Relaxed structures: MnRhNiSn

Hydrostatic pressure was applied to MnRhNiSn. The atoms and the lattice relaxed at each pressure.

MnRhNiSn (F-43m), spin-polarized, unstable to distortion according to a learned potential, relaxed in PBEsol (VASP):
{"group": "F-43m", "cell": {"a": 6.106}, "sites": [["Mn", "4a", 0, 0, 0], ["Ni", "4d", 0.25, 0.25, 0.75], ["Rh", "4c", 0.25, 0.25, 0.25], ["Sn", "4b", 0, 0, 0.5]]}

MnRhNiSn (F-43m), at 5 GPa, spin-polarized, relaxed in PBEsol (VASP):
{"group": "F-43m", "cell": {"a": 6.052}, "sites": [["Mn", "4a", 0, 0, 0], ["Ni", "4d", 0.25, 0.25, 0.75], ["Rh", "4c", 0.25, 0.25, 0.25], ["Sn", "4b", 0, 0, 0.5]]}

MnRhNiSn (F-43m), at 10 GPa, spin-polarized, relaxed in PBEsol (VASP):
{"group": "F-43m", "cell": {"a": 6.005}, "sites": [["Mn", "4a", 0, 0, 0], ["Ni", "4d", 0.25, 0.25, 0.75], ["Rh", "4c", 0.25, 0.25, 0.25], ["Sn", "4b", 0, 0, 0.5]]}

MnRhNiSn (F-43m), at 15 GPa, spin-polarized, relaxed in PBEsol (VASP):
{"group": "F-43m", "cell": {"a": 5.963}, "sites": [["Mn", "4a", 0, 0, 0], ["Ni", "4d", 0.25, 0.25, 0.75], ["Rh", "4c", 0.25, 0.25, 0.25], ["Sn", "4b", 0, 0, 0.5]]}

MnRhNiSn (F-43m), at 20 GPa, spin-polarized, relaxed in PBEsol (VASP):
{"group": "F-43m", "cell": {"a": 5.925}, "sites": [["Mn", "4a", 0, 0, 0], ["Ni", "4d", 0.25, 0.25, 0.75], ["Rh", "4c", 0.25, 0.25, 0.25], ["Sn", "4b", 0, 0, 0.5]]}
